Relaxed structures: Hf2FeIr2CoGa2

One point defect at a time was put into Hf2FeIr2CoGa2: Ga-on-Fe antisite; Co vacancy; Fe-on-Co antisite. The perfect cell has 32 atoms. Its lattice was held, and the atoms relaxed.

Hf2FeIr2CoGa2 (P-4m2), spin-polarized, relaxed in r2SCAN (doubtful):
{"group": "P-4m2", "cell": {"a": 4.364, "c": 6.198}, "sites": [["Co", "1c", 0.5, 0.5, 0.5], ["Fe", "1a", 0, 0, 0], ["Ga", "2g", 0, 0.5, 0.7498], ["Hf", "2g", 0, 0.5, 0.2494], ["Ir", "1b", 0.5, 0.5, 0], ["Ir", "1d", 0, 0, 0.5]]}

A neutral Ga-on-Fe antisite in Hf2FeIr2CoGa2 (P-4m2), 32-atom cell, spin-polarized, relaxed in r2SCAN (doubtful):
{"group": "I-4m2", "cell": {"a": 8.727, "c": 12.396}, "sites": [["Co", "8h", 0.2494, 0.2506, 0.75], ["Fe", "2b", 0, 0, 0.5], ["Fe", "4f", 0, 0.5, 0.5003], ["Ga", "2a", 0, 0, 0], ["Ga", "8i", 0, 0.2481, 0.3764], ["Ga", "8i", 0, 0.2575, 0.8718], ["Hf", "8i", 0, 0.2479, 0.624], ["Hf", "8i", 0, 0.2543, 0.1273], ["Ir", "2c", 0, 0.5, 0.25], ["Ir", "2d", 0, 0.5, 0.75], ["Ir", "4e", 0, 0, 0.2487], ["Ir", "8g", 0.2488, 0.2488, 0]]}

A neutral Ga-on-Fe antisite in Hf2FeIr2CoGa2 (P-4m2), 32-atom cell, spin-polarized, relaxed in PBEsol (doubtful):
{"group": "I-4m2", "cell": {"a": 8.659, "c": 12.308}, "sites": [["Co", "8h", 0.2493, 0.2507, 0.75], ["Fe", "2b", 0, 0, 0.5], ["Fe", "4f", 0, 0.5, 0.5], ["Ga", "2a", 0, 0, 0], ["Ga", "8i", 0, 0.248, 0.3765], ["Ga", "8i", 0, 0.2576, 0.8717], ["Hf", "8i", 0, 0.2482, 0.6239], ["Hf", "8i", 0, 0.2549, 0.1272], ["Ir", "2c", 0, 0.5, 0.25], ["Ir", "2d", 0, 0.5, 0.75], ["Ir", "4e", 0, 0, 0.249], ["Ir", "8g", 0.2489, 0.2489, 0]]}

A neutral Co vacancy in Hf2FeIr2CoGa2 (P-4m2), 32-atom cell, spin-polarized, relaxed in r2SCAN (doubtful):
{"group": "I-4m2", "cell": {"a": 8.727, "c": 12.396}, "sites": [["Co", "2d", 0, 0.5, 0.75], ["Co", "4e", 0, 0, 0.251], ["Fe", "8g", 0.247, 0.247, 0.5], ["Ga", "8i", 0, 0.2481, 0.6243], ["Ga", "8i", 0, 0.2502, 0.1261], ["Hf", "8i", 0, 0.2506, 0.8748], ["Hf", "8i", 0, 0.26, 0.368], ["Ir", "2a", 0, 0, 0], ["Ir", "2b", 0, 0, 0.5], ["Ir", "4f", 0, 0.5, 0.5014], ["Ir", "8h", 0.2483, 0.2517, 0.75]]}

A neutral Co vacancy in Hf2FeIr2CoGa2 (P-4m2), 32-atom cell, spin-polarized, relaxed in PBEsol:
{"group": "I-4m2", "cell": {"a": 8.659, "c": 12.308}, "sites": [["Co", "2d", 0, 0.5, 0.75], ["Co", "4e", 0, 0, 0.2508], ["Fe", "8g", 0.2495, 0.2495, 0.5], ["Ga", "8i", 0, 0.2495, 0.6244], ["Ga", "8i", 0, 0.252, 0.1257], ["Hf", "8i", 0, 0.2501, 0.8751], ["Hf", "8i", 0, 0.2567, 0.3718], ["Ir", "2a", 0, 0, 0], ["Ir", "2b", 0, 0, 0.5], ["Ir", "4f", 0, 0.5, 0.502], ["Ir", "8h", 0.248, 0.252, 0.75]]}

A neutral Fe-on-Co antisite in Hf2FeIr2CoGa2 (P-4m2), 32-atom cell, spin-polarized, relaxed in r2SCAN (doubtful):
{"group": "I-4m2", "cell": {"a": 8.727, "c": 12.396}, "sites": [["Co", "2d", 0, 0.5, 0.75], ["Co", "4e", 0, 0, 0.2501], ["Fe", "2c", 0, 0.5, 0.25], ["Fe", "8g", 0.2498, 0.2498, 0], ["Ga", "8i", 0, 0.2502, 0.6251], ["Ga", "8i", 0, 0.2515, 0.1257], ["Hf", "8i", 0, 0.25, 0.8753], ["Hf", "8i", 0, 0.2507, 0.375], ["Ir", "2a", 0, 0, 0], ["Ir", "2b", 0, 0, 0.5], ["Ir", "4f", 0, 0.5, 0.5002], ["Ir", "8h", 0.2498, 0.2502, 0.75]]}

A neutral Fe-on-Co antisite in Hf2FeIr2CoGa2 (P-4m2), 32-atom cell, spin-polarized, relaxed in PBEsol:
{"group": "I-4m2", "cell": {"a": 8.659, "c": 12.308}, "sites": [["Co", "2d", 0, 0.5, 0.75], ["Co", "4e", 0, 0, 0.2498], ["Fe", "2c", 0, 0.5, 0.25], ["Fe", "8g", 0.2499, 0.2499, 0], ["Ga", "8i", 0, 0.2503, 0.6249], ["Ga", "8i", 0, 0.251, 0.1254], ["Hf", "8i", 0, 0.2501, 0.8752], ["Hf", "8i", 0, 0.2504, 0.3748], ["Ir", "2a", 0, 0, 0], ["Ir", "2b", 0, 0, 0.5], ["Ir", "4f", 0, 0.5, 0.0001], ["Ir", "8h", 0.2499, 0.2501, 0.75]]}
